Relaxed structures: HfV2WN2

Films of HfV2WN2 with (110) faces were cut to different thicknesses. Each has the bulk's composition, and bare surfaces. The in-plane lattice was held at the bulk's, and all atoms relaxed.

HfV2WN2 (P4mm), relaxed in r2SCAN (VASP):
{"group": "P4mm", "cell": {"a": 3.083, "c": 7.385}, "sites": [["Hf", "1b", 0.5, 0.5, 0.3314], ["N", "1a", 0, 0, 0.3665], ["N", "1b", 0.5, 0.5, 0.6396], ["V", "1a", 0, 0, 0.0759], ["V", "1b", 0.5, 0.5, 0.9109], ["W", "1a", 0, 0, 0.6758]]}

The (110) surface of HfV2WN2 (P4mm), 4.3 Å film, relaxed in r2SCAN (VASP):
12
Lattice="7.3851 0 0 0 4.36 0 0 0 15.1719" pbc="T T F"
N 2.66 0 6.304
Hf 4.751 0 6.473
N 4.727 2.18 6.502
V 0.751 0 6.551
W 2.479 2.18 6.677
V 6.787 2.18 6.734
V 6.787 0 8.438
W 2.479 0 8.495
V 0.751 2.18 8.621
N 4.727 0 8.67
Hf 4.751 2.18 8.699
N 2.66 2.18 8.868

The (110) surface of HfV2WN2 (P4mm), 4.3 Å film, relaxed in PBEsol (Quantum ESPRESSO):
12
Lattice="7.3085 0 0 0 4.3438 0 0 0 15.1719" pbc="T T F"
N 2.606 0 6.33
N 4.695 2.172 6.387
Hf 4.704 0 6.488
V 0.724 0 6.572
W 2.522 2.172 6.668
V 6.675 2.172 6.713
W 2.522 0 8.504
V 6.675 0 8.459
V 0.724 2.172 8.6
Hf 4.704 2.172 8.683
N 4.695 0 8.785
N 2.606 2.172 8.842

The (110) surface of HfV2WN2 (P4mm), 6.5 Å film, relaxed in r2SCAN (VASP):
18
Lattice="7.3851 0 0 0 4.36 0 0 0 17.3438" pbc="T T F"
N 4.778 2.18 6.33
N 2.637 0 6.375
Hf 4.774 0 6.534
V 6.785 2.18 6.524
V 0.716 0 6.608
W 2.512 2.18 6.672
W 2.354 0 8.672
N 4.62 0 8.672
V 6.787 0 8.672
V 0.616 2.18 8.672
N 2.696 2.18 8.672
Hf 4.987 2.18 8.672
V 0.716 0 10.736
W 2.512 2.18 10.671
Hf 4.774 0 10.81
V 6.785 2.18 10.82
N 2.637 0 10.969
N 4.778 2.18 11.013

The (110) surface of HfV2WN2 (P4mm), 6.5 Å film, relaxed in PBEsol (Quantum ESPRESSO):
18
Lattice="7.3085 0 0 0 4.3438 0 0 0 17.3438" pbc="T T F"
N 4.732 2.172 6.322
N 2.593 0 6.39
Hf 4.727 0 6.538
V 6.714 2.172 6.541
V 0.696 0 6.623
W 2.552 2.172 6.682
W 2.345 0 8.672
N 4.581 0 8.672
V 6.714 0 8.672
V 0.586 2.172 8.672
N 2.621 2.172 8.672
Hf 4.901 2.172 8.672
V 0.696 0 10.721
W 2.552 2.172 10.662
Hf 4.727 0 10.806
V 6.714 2.172 10.803
N 2.593 0 10.954
N 4.732 2.172 11.022

The (110) surface of HfV2WN2 (P4mm), 8.7 Å film, relaxed in r2SCAN (VASP):
24
Lattice="7.3851 0 0 0 4.36 0 0 0 19.5158" pbc="T T F"
N 2.652 0 6.309
N 4.788 2.18 6.333
Hf 4.767 0 6.503
V 0.747 0 6.61
V 6.79 2.18 6.568
W 2.554 2.18 6.684
W 2.382 0 8.565
N 4.645 0 8.611
V 6.795 0 8.616
V 0.635 2.18 8.688
N 2.645 2.18 8.739
Hf 4.911 2.18 8.701
V 0.635 0 10.828
N 2.645 0 10.777
Hf 4.911 0 10.815
N 4.645 2.18 10.905
V 6.795 2.18 10.9
W 2.382 2.18 10.951
W 2.554 0 12.832
V 6.79 0 12.948
V 0.747 2.18 12.906
Hf 4.767 2.18 13.012
N 4.788 0 13.182
N 2.652 2.18 13.207

The (110) surface of HfV2WN2 (P4mm), 8.7 Å film, relaxed in PBEsol (Quantum ESPRESSO):
24
Lattice="7.3085 0 0 0 4.3438 0 0 0 19.5158" pbc="T T F"
N 4.742 2.172 6.328
N 2.602 0 6.352
Hf 4.719 0 6.511
V 0.713 0 6.632
V 6.716 2.172 6.574
W 2.562 2.172 6.701
W 2.385 0 8.587
N 4.609 0 8.622
V 6.725 0 8.623
V 0.621 2.172 8.699
N 2.604 2.172 8.741
Hf 4.852 2.172 8.697
V 0.621 0 10.817
N 2.604 0 10.775
Hf 4.852 0 10.819
W 2.385 2.172 10.929
N 4.609 2.172 10.894
V 6.725 2.172 10.893
W 2.562 0 12.814
V 6.716 0 12.941
V 0.713 2.172 12.884
Hf 4.719 2.172 13.005
N 4.742 0 13.188
N 2.602 2.172 13.164
